Relaxed structures: Ti4GeSi7

A uniaxial stress strained Ti4GeSi7 along [001]. Positive strain is tensile. Indices refer to the conventional cell of the ordered crystal (C2). The atoms and the rest of the lattice relaxed, so that the only stress is the imposed one.

Ti4GeSi7 (C2), -1.2% uniaxial strain along [001], relaxed in PBE (VASP):
{"group": "C2", "cell": {"a": 4.856, "b": 8.309, "c": 8.502, "beta": 90.02}, "sites": [["Ge", "2b", 0, 0.1646, 0.5], ["Si", "2a", 0, 0.3359, 0], ["Si", "2a", 0, 0.6649, 0], ["Si", "2b", 0, 0.8371, 0.5], ["Si", "4c", 0.243, 0.5846, 0.7539], ["Si", "4c", 0.2497, 0.4133, 0.2494], ["Ti", "2a", 0, 0.9995, 0], ["Ti", "2b", 0, 0.5006, 0.5], ["Ti", "4c", 0.2483, 0.7508, 0.2482]]}

Ti4GeSi7 (C2), +1.2% uniaxial strain along [001], relaxed in PBE (VASP):
{"group": "C2", "cell": {"a": 4.826, "b": 8.294, "c": 8.709, "beta": 90.05}, "sites": [["Ge", "2b", 0, 0.1639, 0.5], ["Si", "2a", 0, 0.3369, 0], ["Si", "2a", 0, 0.6636, 0], ["Si", "2b", 0, 0.838, 0.5], ["Si", "4c", 0.2434, 0.5859, 0.754], ["Si", "4c", 0.2498, 0.4122, 0.2494], ["Ti", "2a", 0, 0.9994, 0], ["Ti", "2b", 0, 0.5005, 0.5], ["Ti", "4c", 0.2487, 0.7507, 0.248]]}

Ti4GeSi7 (C2), +2.4% uniaxial strain along [001], relaxed in PBE (VASP):
{"group": "C2", "cell": {"a": 4.811, "b": 8.289, "c": 8.812, "beta": 90.08}, "sites": [["Ge", "2b", 0, 0.1634, 0.5], ["Si", "2a", 0, 0.3375, 0], ["Si", "2a", 0, 0.6627, 0], ["Si", "2b", 0, 0.8385, 0.5], ["Si", "4c", 0.2435, 0.5867, 0.7541], ["Si", "4c", 0.2498, 0.4116, 0.2495], ["Ti", "2a", 0, 0.9994, 0], ["Ti", "2b", 0, 0.5004, 0.5], ["Ti", "4c", 0.2489, 0.7507, 0.248]]}

Ti4GeSi7 (C2), +2.4% uniaxial strain along [001], other dimensions held, relaxed in PBE (VASP):
{"group": "C2", "cell": {"a": 4.84, "b": 8.3, "c": 8.812, "beta": 90.03}, "sites": [["Ge", "2b", 0, 0.1636, 0.5], ["Si", "2a", 0, 0.3374, 0], ["Si", "2a", 0, 0.663, 0], ["Si", "2b", 0, 0.8384, 0.5], ["Si", "4c", 0.2434, 0.5865, 0.7542], ["Si", "4c", 0.2498, 0.4117, 0.2495], ["Ti", "2a", 0, 0.9994, 0], ["Ti", "2b", 0, 0.5006, 0.5], ["Ti", "4c", 0.2488, 0.7507, 0.248]]}
